Relaxed structures: Ba3Mo2O7

One point defect at a time was put into Ba3Mo2O7: Ba vacancy (9-fold site); C interstitial. The perfect cell has 24 atoms. Its lattice was held, and the atoms relaxed.

Ba3Mo2O7 (I4/mmm), relaxed in PBEsol (VASP):
{"group": "I4/mmm", "cell": {"a": 4.029, "c": 21.309}, "sites": [["Ba", "2b", 0, 0, 0.5], ["Ba", "4e", 0, 0, 0.3153], ["Mo", "4e", 0, 0, 0.0937], ["O", "2a", 0, 0, 0], ["O", "4e", 0, 0, 0.1892], ["O", "8g", 0, 0.5, 0.0942]]}

A neutral Ba vacancy (9-fold site) in Ba3Mo2O7 (I4/mmm), 24-atom cell, relaxed in PBEsol (VASP):
23
Lattice="-4.0291 4.0291 0 -4.0291 -4.0291 0 2.0146 2.0146 10.6547" pbc="T T T"
Ba -2.015 -2.015 0.018
O -4.029 0 0.039
O 0 0 0.028
Ba -2.015 2.015 0.104
O -3.999 -2.013 1.987
O -6.042 0.03 1.987
O -2.016 -0.03 1.987
O -4.06 2.013 1.987
Mo -4.029 0 2.071
Mo 0 0 2.062
Ba -2.015 -2.015 3.924
O -4.029 0 3.935
O 0 0 3.93
O -2.015 -2.015 6.618
Ba -4.029 0 6.626
Ba 0 0 6.612
O -2.015 2.015 6.734
Mo -2.015 -2.015 8.673
O -2.016 0 8.658
O -4.029 2.013 8.658
Mo -2.015 2.015 8.656
O 0 2.016 8.658
O -2.013 4.029 8.658

A neutral C interstitial in Ba3Mo2O7 (I4/mmm), 24-atom cell, relaxed in PBEsol (VASP):
{"group": "C222", "cell": {"a": 5.698, "b": 21.309, "c": 5.698}, "sites": [["Ba", "4k", 0.25, 0.25, 0.2493], ["Ba", "8l", 0.2428, 0.4331, 0.2425], ["C", "2d", 0, 0, 0.5], ["Mo", "8l", 0.2497, 0.1561, 0.7487], ["O", "4g", 0, 0.1577, 0], ["O", "4g", 0, 0.3365, 0], ["O", "4h", 0, 0.1543, 0.5], ["O", "4h", 0, 0.3433, 0.5], ["O", "4k", 0.25, 0.25, 0.742], ["O", "8l", 0.2327, 0.4342, 0.7683]]}
